Relaxed structures: TaPbSe2

In TaPbSe2, every Pb atom was replaced by Sr, In or Ba. Each began in the structure of TaPbSe2, and the atoms and the lattice relaxed within its symmetry.

TaSrSe2 (P-6m2), unstable to distortion according to a learned potential, relaxed in r2SCAN (VASP):
{"group": "P-6m2", "cell": {"a": 3.63, "c": 9.305}, "sites": [["Se", "2i", "2/3", "1/3", 0.3285], ["Sr", "1e", "2/3", "1/3", 0], ["Ta", "1b", 0, 0, 0.5]]}

TaInSe2 (P-6m2), relaxed in PBEsol (VASP):
{"group": "P-6m2", "cell": {"a": 3.393, "c": 9.242}, "sites": [["In", "1e", "2/3", "1/3", 0], ["Se", "2i", "2/3", "1/3", 0.3196], ["Ta", "1b", 0, 0, 0.5]]}

TaBaSe2 (P-6m2), unstable to distortion according to a learned potential, relaxed in r2SCAN (VASP):
{"group": "P-6m2", "cell": {"a": 3.621, "c": 9.559}, "sites": [["Ba", "1e", "2/3", "1/3", 0], ["Se", "2i", "2/3", "1/3", 0.3325], ["Ta", "1b", 0, 0, 0.5]]}
